Relaxed structures: Mn8CoNi3Al4

A uniaxial stress strained Mn8CoNi3Al4 along [110]. Positive strain is tensile. The atoms and the rest of the lattice relaxed, so that the only stress is the imposed one.

Mn8CoNi3Al4 (P-43m), -0.8% uniaxial strain along [110], spin-polarized, relaxed in PBEsol (VASP) (doubtful):
{"group": "Cmm2", "cell": {"a": 7.975, "b": 7.986, "c": 5.765}, "sites": [["Al", "4d", 0.2498, 0.5, 0.2501], ["Al", "4e", 0, 0.2502, 0.7499], ["Co", "2b", 0, 0.5, 0], ["Mn", "2a", 0, 0, 0.5001], ["Mn", "2b", 0, 0.5, 0.5], ["Mn", "4c", 0.25, 0.25, 0.0001], ["Mn", "4d", 0.2484, 0.5, 0.7517], ["Mn", "4e", 0, 0.2516, 0.2482], ["Ni", "2a", 0, 0, 0], ["Ni", "4c", 0.25, 0.25, 0.5]]}

Mn8CoNi3Al4 (P-43m), +0.8% uniaxial strain along [110], spin-polarized, relaxed in PBEsol (VASP) (doubtful):
{"group": "Cmm2", "cell": {"a": 8.072, "b": 8.104, "c": 5.629}, "sites": [["Al", "4d", 0.25, 0.5, 0.2497], ["Al", "4e", 0, 0.2501, 0.7502], ["Co", "2b", 0, 0.5, 0], ["Mn", "2a", 0, 0, 0.5003], ["Mn", "2b", 0, 0.5, 0.5003], ["Mn", "4c", 0.25, 0.25, 0.0003], ["Mn", "4d", 0.2483, 0.5, 0.7513], ["Mn", "4e", 0, 0.2517, 0.2482], ["Ni", "2a", 0, 0, 0], ["Ni", "4c", 0.25, 0.25, 0.5]]}

Mn8CoNi3Al4 (P-43m), +1.6% uniaxial strain along [110], spin-polarized, relaxed in PBEsol (VASP) (doubtful):
{"group": "Cmm2", "cell": {"a": 8.097, "b": 8.168, "c": 5.585}, "sites": [["Al", "4d", 0.2499, 0, 0.2495], ["Al", "4e", 0, 0.25, 0.7502], ["Co", "2b", 0, 0.5, 0.0001], ["Mn", "2a", 0, 0, 0.5008], ["Mn", "2b", 0, 0.5, 0.5007], ["Mn", "4c", 0.25, 0.25, 0.0006], ["Mn", "4d", 0.2483, 0.5, 0.7509], ["Mn", "4e", 0, 0.2517, 0.2479], ["Ni", "2a", 0, 0, 0.0001], ["Ni", "4c", 0.25, 0.25, 0.5001]]}

Mn8CoNi3Al4 (P-43m), +1.6% uniaxial strain along [110], other dimensions held, spin-polarized, relaxed in PBEsol (VASP) (doubtful):
{"group": "Cmm2", "cell": {"a": 8.039, "b": 8.168, "c": 5.685}, "sites": [["Al", "4d", 0.25, 0.5, 0.2495], ["Al", "4e", 0, 0.2502, 0.7499], ["Co", "2b", 0, 0.5, 0.0001], ["Mn", "2a", 0, 0, 0.5013], ["Mn", "2b", 0, 0.5, 0.5011], ["Mn", "4c", 0.25, 0.25, 0.0011], ["Mn", "4d", 0.2483, 0.5, 0.7507], ["Mn", "4e", 0, 0.2518, 0.2474], ["Ni", "2a", 0, 0, 0.0001], ["Ni", "4c", 0.25, 0.25, 0.5001]]}
